Relaxed structures: HfZr3NbN5

Films of HfZr3NbN5 with (010) faces were cut to different thicknesses. Each has the bulk's composition, and bare surfaces. Indices refer to the conventional cell of the ordered crystal (Imm2). The in-plane lattice was held at the bulk's, and all atoms relaxed.

HfZr3NbN5 (Imm2), relaxed in r2SCAN (VASP):
{"group": "Imm2", "cell": {"a": 3.2, "b": 4.535, "c": 16.095}, "sites": [["Hf", "2b", 0, 0.5, 0.002], ["N", "2a", 0, 0, 0.0013], ["N", "2a", 0, 0, 0.1997], ["N", "2a", 0, 0, 0.4036], ["N", "2a", 0, 0, 0.5964], ["N", "2a", 0, 0, 0.7989], ["Nb", "2b", 0, 0.5, 0.6012], ["Zr", "2b", 0, 0.5, 0.197], ["Zr", "2b", 0, 0.5, 0.4003], ["Zr", "2b", 0, 0.5, 0.7997]]}

HfZr3NbN5 (Imm2), relaxed in PBEsol (Quantum ESPRESSO):
{"group": "Imm2", "cell": {"a": 3.178, "b": 4.503, "c": 15.972}, "sites": [["Hf", "2b", 0, 0.5, 0.0016], ["N", "2a", 0, 0, 0.0018], ["N", "2a", 0, 0, 0.1989], ["N", "2a", 0, 0, 0.4027], ["N", "2a", 0, 0, 0.5974], ["N", "2a", 0, 0, 0.7991], ["Nb", "2b", 0, 0.5, 0.6009], ["Zr", "2b", 0, 0.5, 0.1976], ["Zr", "2b", 0, 0.5, 0.4004], ["Zr", "2b", 0, 0.5, 0.7995]]}

The (010) surface of HfZr3NbN5 (Imm2), 4.5 Å film, relaxed in r2SCAN (VASP):
20
Lattice="16.093 0 0 0 3.2004 0 0 0 15.2521" pbc="T T F"
N 14.581 1.6 6.243
Hf 16.061 0 6.446
N 4.849 1.6 6.386
Zr 3.31 0 6.495
N 1.593 1.6 6.468
N 11.22 1.6 6.548
Zr 9.624 0 6.631
Zr 12.937 0 6.565
Nb 6.331 0 6.749
N 8.007 1.6 6.699
Nb 14.377 1.6 8.503
N 16.053 0 8.553
Zr 1.577 1.6 8.621
N 3.173 0 8.704
Zr 4.891 1.6 8.687
N 9.639 0 8.784
Hf 8.014 1.6 8.806
Zr 11.357 1.6 8.757
N 12.896 0 8.866
N 6.534 0 9.009

The (010) surface of HfZr3NbN5 (Imm2), 4.5 Å film, relaxed in PBEsol (Quantum ESPRESSO):
20
Lattice="15.9719 0 0 0 3.1783 0 0 0 15.2521" pbc="T T F"
N 14.429 1.589 6.297
N 4.841 1.589 6.447
Zr 3.265 0 6.541
Zr 12.812 0 6.542
Hf 15.959 0 6.475
N 1.594 1.589 6.464
N 11.148 1.589 6.507
Zr 9.546 0 6.615
N 7.925 1.589 6.646
Nb 6.325 0 6.746
Nb 14.311 1.589 8.506
N 15.911 0 8.606
Zr 1.56 1.589 8.637
N 3.162 0 8.745
Zr 4.826 1.589 8.71
Zr 11.251 1.589 8.711
N 9.58 0 8.788
N 12.827 0 8.805
Hf 7.973 1.589 8.777
N 6.443 0 8.955

The (010) surface of HfZr3NbN5 (Imm2), 6.8 Å film, relaxed in r2SCAN (VASP):
30
Lattice="16.093 0 0 0 3.2004 0 0 0 17.5041" pbc="T T F"
N 1.567 1.6 6.389
N 4.867 1.6 6.378
N 7.992 1.6 6.447
N 11.264 1.6 6.382
N 14.543 1.6 6.378
Zr 3.233 0 6.585
Zr 9.651 0 6.582
Zr 12.907 0 6.621
Hf 16.072 0 6.645
Nb 6.411 0 6.724
N 3.236 0 8.752
N 6.486 0 8.752
N 9.6 0 8.752
N 12.876 0 8.752
N 16.082 0 8.752
Zr 1.63 1.6 8.752
Zr 4.837 1.6 8.752
Hf 8.057 1.6 8.752
Zr 11.236 1.6 8.752
Nb 14.48 1.6 8.752
Nb 6.411 0 10.78
Zr 3.233 0 10.919
Zr 9.651 0 10.922
Zr 12.907 0 10.883
Hf 16.072 0 10.859
N 1.567 1.6 11.115
N 4.867 1.6 11.126
N 7.992 1.6 11.057
N 11.264 1.6 11.123
N 14.543 1.6 11.126

The (010) surface of HfZr3NbN5 (Imm2), 6.8 Å film, relaxed in PBEsol (Quantum ESPRESSO):
30
Lattice="15.9719 0 0 0 3.1783 0 0 0 17.5041" pbc="T T F"
N 1.572 1.589 6.4
N 4.843 1.589 6.397
N 7.924 1.589 6.444
N 11.172 1.589 6.399
N 14.42 1.589 6.407
Zr 3.215 0 6.601
Zr 9.569 0 6.599
Zr 12.799 0 6.632
Hf 15.96 0 6.649
Nb 6.371 0 6.732
N 3.205 0 8.752
N 6.423 0 8.752
N 9.544 0 8.752
N 12.79 0 8.752
N 15.95 0 8.752
Zr 1.609 1.589 8.752
Zr 4.798 1.589 8.752
Hf 7.992 1.589 8.752
Zr 11.166 1.589 8.752
Nb 14.369 1.589 8.752
Nb 6.371 0 10.772
Zr 3.215 0 10.903
Zr 9.569 0 10.905
Zr 12.799 0 10.872
Hf 15.96 0 10.855
N 1.572 1.589 11.104
N 4.843 1.589 11.107
N 7.924 1.589 11.06
N 11.172 1.589 11.105
N 14.42 1.589 11.097

The (010) surface of HfZr3NbN5 (Imm2), 9.0 Å film, relaxed in r2SCAN (VASP):
40
Lattice="16.093 0 0 0 3.2004 0 0 0 19.7562" pbc="T T F"
N 4.844 1.6 6.287
N 14.565 1.6 6.279
N 1.575 1.6 6.421
N 11.231 1.6 6.45
Zr 3.287 0 6.498
N 7.996 1.6 6.546
Zr 9.618 0 6.594
Zr 12.922 0 6.586
Hf 16.061 0 6.562
Nb 6.357 0 6.683
Nb 14.428 1.6 8.608
N 3.238 0 8.656
N 9.609 0 8.72
N 16.074 0 8.667
Zr 1.631 1.6 8.749
Zr 4.897 1.6 8.665
N 12.869 0 8.784
Hf 8.012 1.6 8.825
Zr 11.278 1.6 8.791
N 6.531 0 8.856
Hf 16.058 0 10.931
N 14.577 1.6 10.901
Zr 3.231 0 10.966
Zr 9.678 0 11.007
N 1.563 1.6 11.036
N 4.822 1.6 10.972
Nb 6.382 0 11.148
Zr 12.944 0 11.091
N 8.028 1.6 11.089
N 11.284 1.6 11.1
Nb 14.403 1.6 13.073
N 16.043 0 13.21
Zr 1.571 1.6 13.163
Zr 4.875 1.6 13.17
Hf 8.015 1.6 13.194
N 3.184 0 13.306
N 9.622 0 13.335
Zr 11.333 1.6 13.258
N 6.518 0 13.478
N 12.891 0 13.47

The (010) surface of HfZr3NbN5 (Imm2), 9.0 Å film, relaxed in PBEsol (Quantum ESPRESSO):
40
Lattice="15.9719 0 0 0 3.1783 0 0 0 19.7562" pbc="T T F"
N 1.578 1.589 6.447
N 4.841 1.589 6.365
N 11.151 1.589 6.444
N 14.426 1.589 6.36
N 7.918 1.589 6.527
Zr 3.26 0 6.553
Zr 9.542 0 6.596
Zr 12.804 0 6.593
Hf 15.954 0 6.598
Nb 6.337 0 6.715
N 3.208 0 8.701
N 9.547 0 8.722
N 15.949 0 8.698
Zr 4.837 1.589 8.723
Nb 14.341 1.589 8.662
N 6.447 0 8.841
N 12.79 0 8.758
Zr 1.612 1.589 8.768
Hf 7.957 1.589 8.812
Zr 11.193 1.589 8.77
Hf 15.943 0 10.944
N 14.433 1.589 10.915
Zr 3.207 0 10.986
Zr 9.598 0 10.988
Zr 12.823 0 11.034
N 1.561 1.589 11.034
N 4.804 1.589 10.998
Nb 6.355 0 11.094
N 7.963 1.589 11.058
N 11.194 1.589 11.055
Nb 14.323 1.589 13.041
N 15.904 0 13.23
Zr 1.556 1.589 13.16
Zr 4.818 1.589 13.164
Hf 7.968 1.589 13.159
Zr 11.245 1.589 13.203
N 3.165 0 13.313
N 9.564 0 13.31
N 6.44 0 13.396
N 12.827 0 13.391
